Computed properties of HgSO4 (F-43m)

This crystal was built from ZnSO4 (F-43m) by replacing Zn by Hg.

How was it computed?
PBE: plane-wave DFT (VASP), gave the structure
HSE06@PBE: hybrid DFT (GPAW), at the PBE geometry
SevenNet-l3i5: machine-learned potential, relaxed for itself

Computing times, on virtual CPUs of a shared server
Method | k-points | One run
PBE (VASP) | 8×8×8 | not given
r2SCAN (GPAW) | 8×8×8 | 4.3 min on 4 CPUs
HSE06@PBE (GPAW) | 4×4×4 | 2.3 min on 4 CPUs
SevenNet-l3i5 | n/a | under 1 s on 1 CPU
One run is the wall time to compute the 6-atom cell from scratch, at fixed geometry with those k-points, plus any analysis of its bands, orbitals and charges, which differs between methods.

A machine-learned potential finds that this structure, once disturbed, distorts and gains at least 140 meV per atom. Spin-orbit coupling is left out of the properties listed below, though the crystal holds Hg. The formation energy's elemental references include the S8 molecule.

Where are the atoms?
The crystal is cubic (F-43m). Its primitive cell in fractional coordinates:
a, b, c = 6.014, 6.014, 6.014 Å; α, β, γ = 60°, 60°, 60°
O 0.8996 0.8996 0.3013
O 0.8996 0.8996 0.8996
O 0.8996 0.3013 0.8996
O 0.3013 0.8996 0.8996
S 0 0 0
Hg 0.75 0.75 0.75

Hg has 4 O at 2.20 Å; S has 4 O at 1.48 Å.

What does the calculation predict?
Property | PBE | HSE06@PBE | SevenNet-l3i5
Band gap (eV) | 1.50 | 3.56 | n/a
Formation energy (eV/atom) | −0.863 | n/a | −0.848
Volume per atom (Å³) | 25.64 | n/a | 26.32
Harmonic-mean electron mass (m_e) | 0.441 | n/a | n/a
Highest TO phonon at Γ (cm⁻¹) | 1058 | n/a | 1027

In PBE the gap is indirect; the valence edge is mainly O p; the conduction edge is mainly Hg s and O s. In GPAW, PBE gives a band gap of 1.65 eV.

What is known of its stability?
At 0 K, PBE finds it unstable against strain.